LaNi3In2 (P-62m)

The starting structure is Materials Project mp-1223959.

Method
VASP relaxed the atoms and the lattice in PBE, with PBE PAW potentials (Ni_pv, In_d, La), a 520 eV cutoff, Gaussian smearing of 0.1 eV and 3×3×6 k-points along the computed cell's own vectors. The spins are collinear and spin–orbit coupling is left out, so no moment has an orbital part. An atom's moment is the part within a sphere round it, so the atoms' moments needn't add up to the cell's.

Computing times, on virtual CPUs of a shared server
Method | k-points | Work | Runs | Total CPU time
PBE (VASP) | 3×3×6 | 1 cell of 18 atoms, relaxed | 4 | 3.9 h
A total includes any relaxation, mostly from another method's geometry, and further runs for band edges, spin states, other properties or references, whose cells and meshes can differ.

The PBE formation energy is against the pure elements, each relaxed by the same method, and has no fitted corrections. In a test on known compounds, such values lay typically 0.05 eV per atom from measured enthalpies, and over 0.18 in one case of ten. It doesn't show whether the crystal is stable against other compounds.

Results
Property | Method and value
Net spin moment of the 18-atom cell | PBE gives 0.01 μB
Formation energy | PBE gives −0.321 eV/atom
Volume | PBE gives 18.36 Å³ per atom

In PBE the state given has no atom with a moment of 0.1 μB or more, and no gap or one of under 0.1 eV. Its spins started with sizes of 1.5 μB on Ni. The crystal was first relaxed from a start with parallel spins, and two other patterns of signs were then tried at that geometry. Both ended with much the same moments as the first. An order that wasn't tried may lie lower. The relaxation kept the symmetry of the atoms and their starting spins. Any distortions of under 0.02 Å were then averaged out.

Structure
The crystal is hexagonal, P-62m (No. 189), with a = 9.381 Å, c = 4.337 Å. These and the sites are of the conventional cell, and the computed one has 18 atoms.

Element | Site | Position | Spin moment in PBE (μB)
Ni | 6j | 0.1680, 0.3561, 0 | 0.00
Ni | 3g | 0, 0.3010, 1/2 | 0.00
In | 3f | 0, 0.5020, 0 | 0.00
In | 3g | 0, 0.7298, 1/2 | 0.00
La | 2d | 1/3, 2/3, 1/2 | 0.00
La | 1a | 0, 0, 0 | 0.00